Relaxed structures: Cd5S2Se2Te

Films of Cd5S2Se2Te with (100) faces were cut to different thicknesses. Each has the bulk's composition, and bare surfaces. Indices refer to the conventional cell of the ordered crystal (I-4m2). The in-plane lattice was held at the bulk's, and all atoms relaxed.

Cd5S2Se2Te (I-4m2), relaxed in PBEsol (Quantum ESPRESSO):
{"group": "I-4m2", "cell": {"a": 4.303, "c": 30.202}, "sites": [["Cd", "2a", 0, 0, 0], ["Cd", "4e", 0, 0, 0.1919], ["Cd", "4e", 0, 0, 0.3993], ["S", "4f", 0, 0.5, 0.1462], ["Se", "4f", 0, 0.5, 0.5504], ["Te", "2d", 0, 0.5, 0.75]]}

The (100) surface of Cd5S2Se2Te (I-4m2), 4.3 Å film, relaxed in PBEsol (Quantum ESPRESSO):
20
Lattice="4.3027 0 0 0 30.202 0 0 0 15.1502" pbc="T T F"
Te 0 22.422 5.369
Se 0 28.659 6.016
Se 0 16.224 6.149
Cd 2.151 21.239 6.587
Cd 2.151 27.479 6.84
S 0 4.336 6.919
S 0 10.275 7.063
Cd 2.151 15.291 7.247
Cd 0 24.452 7.22
Cd 0 18.387 7.531
Cd 2.151 3.286 7.619
Cd 0 0.19 7.903
Cd 2.151 9.351 7.93
S 2.151 25.376 8.087
S 2.151 19.437 8.232
Cd 0 12.378 8.31
Cd 0 6.138 8.563
Se 2.151 1.123 9.001
Se 2.151 13.558 9.134
Te 2.151 7.321 9.781

The (100) surface of Cd5S2Se2Te (I-4m2), 6.5 Å film, relaxed in PBEsol (Quantum ESPRESSO):
30
Lattice="4.3027 0 0 0 30.202 0 0 0 17.3003" pbc="T T F"
Te 0 22.689 6.139
Se 0 16.749 6.311
Se 0 28.531 6.33
S 0 10.718 6.443
S 0 4.305 6.472
Cd 2.151 3.169 6.944
Cd 2.151 9.564 6.884
Cd 2.151 15.477 6.922
Cd 2.151 21.23 6.955
Cd 2.151 27.27 6.966
Se 2.151 1.186 8.65
Cd 0 5.598 8.65
Te 2.151 7.409 8.65
Cd 0 11.955 8.65
Se 2.151 13.527 8.65
Cd 0 17.981 8.65
S 2.151 19.411 8.65
Cd 0 23.98 8.65
S 2.151 25.425 8.65
Cd 0 29.807 8.65
Cd 2.151 21.23 10.346
Cd 2.151 27.27 10.334
Cd 2.151 3.169 10.356
Cd 2.151 9.564 10.416
Cd 2.151 15.477 10.378
S 0 4.305 10.828
S 0 10.718 10.857
Se 0 16.749 10.989
Se 0 28.531 10.97
Te 0 22.689 11.161

The (100) surface of Cd5S2Se2Te (I-4m2), 8.6 Å film, relaxed in PBEsol (Quantum ESPRESSO):
40
Lattice="4.3027 0 0 0 30.202 0 0 0 19.4505" pbc="T T F"
S 0 4.255 5.857
S 0 11.032 6.212
Se 0 28.175 6.208
Cd 2.151 3.209 6.515
Cd 2.151 9.87 6.626
Te 0 22.441 6.598
Se 0 16.939 6.763
Cd 2.151 27.132 7.187
Cd 2.151 15.673 7.419
Cd 2.151 21.172 7.72
Cd 0 5.784 7.827
Te 2.151 7.538 8.117
Cd 0 29.93 8.13
Se 2.151 1.273 8.246
Cd 0 12.085 8.481
Cd 0 24.068 8.85
Se 2.151 13.57 8.923
S 2.151 25.477 9.033
Cd 0 18.066 9.116
S 2.151 19.43 9.468
S 0 4.329 9.982
Cd 2.151 2.965 10.335
S 0 10.376 10.418
Se 0 28.671 10.527
Cd 2.151 8.967 10.601
Cd 2.151 27.186 10.969
Se 0 16.374 11.205
Cd 2.151 14.829 11.32
Te 0 22.639 11.334
Cd 2.151 20.885 11.623
Cd 0 6.072 11.731
Cd 0 0.572 12.031
Cd 0 12.031 12.263
Se 2.151 1.838 12.688
Cd 0 24.971 12.825
Te 2.151 7.34 12.853
Cd 0 18.31 12.935
Se 2.151 13.074 13.242
S 2.151 26.133 13.239
S 2.151 19.356 13.594
